Relaxed structures: SnSi2O6

Films of SnSi2O6 with (001) faces were cut to different thicknesses. Each has the bulk's composition, and bare surfaces. Indices refer to the conventional cell of the ordered crystal (C2/c). The in-plane lattice was held at the bulk's, and all atoms relaxed.

SnSi2O6 (C2/c), relaxed in PBE (GPAW):
{"group": "C2/c", "cell": {"a": 9.851, "b": 9.02, "c": 5.431, "beta": 109.5}, "sites": [["O", "8f", 0.1184, 0.0688, 0.144], ["O", "8f", 0.1431, 0.494, 0.9648], ["O", "8f", 0.1482, 0.2448, 0.6999], ["Si", "8f", 0.1993, 0.4165, 0.7428], ["Sn", "4e", 0, 0.1096, 0.75]]}

The (001) surface of SnSi2O6 (C2/c), 5.1 Å film, relaxed in PBE (GPAW):
18
Lattice="6.6782 -0.0047 0 -0.5822 6.6527 0 0 0 17.7398" pbc="T T F"
O 0.274 0.089 6.796
O 1.592 4.71 6.766
O 3.088 0.54 7.082
Si 1.16 6.288 7.299
O 4.226 4.89 7.541
Si 2.837 4.147 7.644
Sn 5.097 0.29 7.731
O 5.231 2.279 8.016
O 2.339 3.107 8.748
O 1.089 5.988 8.992
O 5.457 0.158 9.724
Sn 5.591 2.147 10.009
Si 0.591 4.948 10.096
O 5.879 4.2 10.198
Si 2.268 2.806 10.441
O 0.922 1.902 10.658
O 3.736 2.353 10.943
O 1.836 4.385 10.974

The (001) surface of SnSi2O6 (C2/c), 7.7 Å film, relaxed in PBE (GPAW):
27
Lattice="6.6782 -0.0047 0 -0.5822 6.6527 0 0 0 20.2919" pbc="T T F"
O 0.92 5.287 5.7
O 6.558 0.682 6.583
Si 0.74 6.427 6.782
O 2.741 0.749 6.938
Sn 4.684 0.443 7.208
O 4.001 5.056 7.25
O 4.72 2.429 8.099
Si 4.054 3.928 8.371
O 0.571 5.837 8.392
O 5.491 0.245 9.285
O 2.677 3.696 9.26
Si 6.142 5.792 9.547
O 5.253 4.356 9.591
Sn 5.579 2.144 10.146
O 1.132 2.016 10.701
Si 2.486 3.025 10.745
O 3.695 1.892 11.006
O 0.115 6.045 11.032
Si 0.81 0.784 11.921
O 2.431 4.132 11.9
O 5.937 1.314 12.193
O 1.938 0.829 13.042
Sn 3.961 1.106 13.084
O 3.852 5.849 13.354
Si 3.004 4.352 13.51
O 4.037 2.993 13.709
O 1.853 4.432 14.592

The (001) surface of SnSi2O6 (C2/c), 10.2 Å film, relaxed in PBE (GPAW):
36
Lattice="6.6782 -0.0047 0 -0.5822 6.6527 0 0 0 22.8441" pbc="T T F"
O 0.018 6.472 6.545
O 2.127 4.22 6.891
O 3.247 0.158 7.019
O 4.736 4.711 7.212
Sn 5.276 0.044 7.309
Si 1.386 5.753 7.263
Si 3.549 3.709 7.698
O 4.61 2.268 7.955
O 0.899 5.591 8.843
O 3.053 3.867 9.245
O 5.76 0.185 9.307
O 0.936 2.214 9.76
Si -0.34 5.694 9.9
Sn 5.57 2.301 9.956
O 5.599 4.28 10.21
Si 2.257 2.96 10.346
O 3.551 1.962 10.849
O 0.234 6.367 11.267
O 1.86 3.951 11.577
O 5.803 1.699 11.995
Si 0.419 0.705 12.498
O 3.173 6.034 12.634
Sn 3.784 1.36 12.888
Si 2.433 4.624 12.944
O 1.74 1.451 13.084
O 3.594 3.475 13.537
O 5.719 6.446 13.599
O 1.194 4.727 14.001
O 4.744 1.393 14.889
Si 5.222 6.604 15.146
Sn 4.078 3.617 15.535
Si 0.708 4.565 15.582
O 4.036 5.603 15.632
O 6.107 3.503 15.825
O -0.033 6.098 15.954
O 2.075 3.846 16.299
